Computed properties of Na2LaBiSeS3 (Pm)

This crystal was built from Rb2LaBiS4 (P2/m) by replacing Rb by Na, then replacing 25% of the S by Se in an ordered pattern.

How was it computed?
Structure relaxed by r2SCAN in our DFT code. Also run on that structure: the hybrid HSE06 (our DFT code). Relaxed separately: PBEsol (our DFT code).

Computing times, on virtual CPUs of a shared AMD EPYC server
Method | k-points | One run
r2SCAN (our DFT code) | 4×7×4 | 74 s on 1 CPU
PBEsol (our DFT code) | 4×7×4 | 46 s on 1 CPU
HSE06 (our DFT code) | 2×4×2 | 45 s on 1 CPU
One run is the wall time to compute the 8-atom cell from scratch, at fixed geometry with those k-points, plus any analysis of its bands, orbitals and charges, which differs between methods.

Spin-orbit coupling is left out of the properties listed below, though the crystal holds Bi. The formation energy's elemental references include the S8 molecule.

What does the calculation predict?
Band gap (eV): r2SCAN gives 2.08, HSE06 gives 2.39, PBEsol gives 1.71
Formation energy (eV/atom): r2SCAN gives −1.492, PBEsol gives −1.291
Volume per atom (Å³): r2SCAN gives 25.49, PBEsol gives 24.86
Mean static permittivity: PBEsol gives 32.3

In r2SCAN the gap is indirect; the valence edge is mainly S p and Se p. PBEsol in the program GPAW has no result, as it didn't converge within the allowed steps.

What is known of its stability?
At 0 K, r2SCAN finds a vibration that is very soft or unstable, though PBEsol finds no imaginary vibration at the zone centre. Its r2SCAN energy of mixing from Na2LaBiS4 and Na2LaBiSe4 in the P2/m structure is +10 meV/atom.

Where are the atoms?
{"space_group": "Pm (No. 6)", "abc_angstrom": [7.173, 4.176, 7.217], "angles": [90, 109.39, 90], "sites": [["Se", "1a", 0.7484, 0, 0.2558], ["S", "1a", 0.2595, 0, 0.7527], ["S", "1b", 0.2647, 0.5, 0.2593], ["S", "1b", 0.7302, 0.5, 0.7396], ["Na", "1a", 0.9999, 0, 0.9922], ["Na", "1b", 0.0079, 0.5, 0.509], ["La", "1b", 0.4908, 0.5, 0.9933], ["Bi", "1a", 0.4986, 0, 0.498]]}